Relaxed structures: InAlPSb

In InAlPSb, every P atom was replaced by N or As. Each began in the structure of InAlPSb, and the atoms and the lattice relaxed within its symmetry.

InAlPSb (P21/m), relaxed in PBEsol (our DFT code):
{"group": "P2_1/m", "cell": {"a": 3.667, "b": 4.951, "c": 9.764, "beta": 93.19}, "sites": [["Al", "2e", 0.3069, 0.25, 0.5625], ["In", "2e", 0.2334, 0.75, 0.867], ["P", "2e", 0.2145, 0.75, 0.5947], ["Sb", "2e", 0.2666, 0.75, 0.1746]]}

InAlAsSb (P21/m), relaxed in PBEsol (our DFT code):
{"group": "P2_1/m", "cell": {"a": 3.756, "b": 4.969, "c": 10.097, "beta": 94.96}, "sites": [["Al", "2e", 0.3603, 0.25, 0.5729], ["As", "2e", 0.1799, 0.75, 0.5924], ["In", "2e", 0.2318, 0.75, 0.8703], ["Sb", "2e", 0.2726, 0.75, 0.1678]]}

InAlAsSb (P21/m), relaxed in r2SCAN (VASP):
{"group": "P2_1/m", "cell": {"a": 3.905, "b": 5.02, "c": 10.065, "beta": 97.74}, "sites": [["Al", "2e", 0.3549, 0.25, 0.5705], ["As", "2e", 0.2007, 0.75, 0.5863], ["In", "2e", 0.1485, 0.75, 0.8617], ["Sb", "2e", 0.3051, 0.75, 0.1623]]}

InAlAsSb (P21/m), relaxed in HSE06 (our DFT code):
{"group": "P2_1/m", "cell": {"a": 3.854, "b": 5.042, "c": 9.986, "beta": 96.46}, "sites": [["Al", "2e", 0.3477, 0.25, 0.5694], ["As", "2e", 0.1988, 0.75, 0.59], ["In", "2e", 0.1475, 0.75, 0.8642], ["Sb", "2e", 0.2986, 0.75, 0.1639]]}

InAlAsSb (P21/m), held on the lattice of InAlPSb, relaxed in PBEsol (our DFT code):
{"group": "P2_1/m", "cell": {"a": 3.668, "b": 4.952, "c": 9.76, "beta": 93.2}, "sites": [["Al", "2e", 0.3504, 0.25, 0.5751], ["As", "2e", 0.176, 0.75, 0.598], ["In", "2e", 0.3157, 0.75, 0.8753], ["Sb", "2e", 0.2196, 0.75, 0.1733]]}

InAlAsSb (P21/m), held on the lattice of InAlPSb, relaxed in r2SCAN (VASP):
{"group": "P2_1/m", "cell": {"a": 3.808, "b": 4.968, "c": 9.81, "beta": 96.95}, "sites": [["Al", "2e", 0.3503, 0.25, 0.5713], ["As", "2e", 0.2005, 0.75, 0.5896], ["In", "2e", 0.156, 0.75, 0.8638], ["Sb", "2e", 0.2992, 0.75, 0.163]]}

InAlAsSb (P21/m), held on the lattice of InAlPSb, relaxed in HSE06 (our DFT code):
{"group": "P2_1/m", "cell": {"a": 3.762, "b": 4.988, "c": 9.748, "beta": 96.07}, "sites": [["Al", "2e", 0.3461, 0.25, 0.5711], ["As", "2e", 0.198, 0.75, 0.5923], ["In", "2e", 0.178, 0.75, 0.8672], ["Sb", "2e", 0.2807, 0.75, 0.1659]]}
